Relaxed structures: In3P2Sb

Hydrostatic pressure was applied to In3P2Sb. The atoms and the lattice relaxed at each pressure.

In3P2Sb (I-4m2), relaxed in r2SCAN (VASP):
{"group": "I-4m2", "cell": {"a": 4.331, "c": 18.335}, "sites": [["In", "2a", 0, 0, 0], ["In", "4e", 0, 0, 0.3449], ["P", "4f", 0, 0.5, 0.5773], ["Sb", "2c", 0, 0.5, 0.25]]}

In3P2Sb (I-4m2), relaxed in r2SCAN+rVV10 (VASP):
{"group": "I-4m2", "cell": {"a": 4.316, "c": 18.263}, "sites": [["In", "2a", 0, 0, 0], ["In", "4e", 0, 0, 0.345], ["P", "4f", 0, 0.5, 0.5773], ["Sb", "2c", 0, 0.5, 0.25]]}

In3P2Sb (I-4m2), at 1 GPa, relaxed in r2SCAN (VASP):
{"group": "I-4m2", "cell": {"a": 4.307, "c": 18.232}, "sites": [["In", "2a", 0, 0, 0], ["In", "4e", 0, 0, 0.345], ["P", "4f", 0, 0.5, 0.5773], ["Sb", "2c", 0, 0.5, 0.25]]}

In3P2Sb (I-4m2), at 1 GPa, relaxed in PBEsol (VASP):
{"group": "I-4m2", "cell": {"a": 4.287, "c": 18.14}, "sites": [["In", "2a", 0, 0, 0], ["In", "4e", 0, 0, 0.3452], ["P", "4f", 0, 0.5, 0.5773], ["Sb", "2c", 0, 0.5, 0.25]]}

In3P2Sb (I-4m2), at 2 GPa, relaxed in r2SCAN (VASP):
{"group": "I-4m2", "cell": {"a": 4.286, "c": 18.136}, "sites": [["In", "2a", 0, 0, 0], ["In", "4e", 0, 0, 0.3451], ["P", "4f", 0, 0.5, 0.5773], ["Sb", "2c", 0, 0.5, 0.25]]}

In3P2Sb (I-4m2), at 2 GPa, relaxed in PBEsol (VASP):
{"group": "I-4m2", "cell": {"a": 4.266, "c": 18.029}, "sites": [["In", "2a", 0, 0, 0], ["In", "4e", 0, 0, 0.3452], ["P", "4f", 0, 0.5, 0.5773], ["Sb", "2c", 0, 0.5, 0.25]]}

In3P2Sb (I-4m2), at 3 GPa, relaxed in r2SCAN (VASP):
{"group": "I-4m2", "cell": {"a": 4.266, "c": 18.045}, "sites": [["In", "2a", 0, 0, 0], ["In", "4e", 0, 0, 0.3452], ["P", "4f", 0, 0.5, 0.5773], ["Sb", "2c", 0, 0.5, 0.25]]}

In3P2Sb (I-4m2), at 3 GPa, relaxed in r2SCAN+rVV10 (VASP):
{"group": "I-4m2", "cell": {"a": 4.253, "c": 17.983}, "sites": [["In", "2a", 0, 0, 0], ["In", "4e", 0, 0, 0.3453], ["P", "4f", 0, 0.5, 0.5772], ["Sb", "2c", 0, 0.5, 0.25]]}
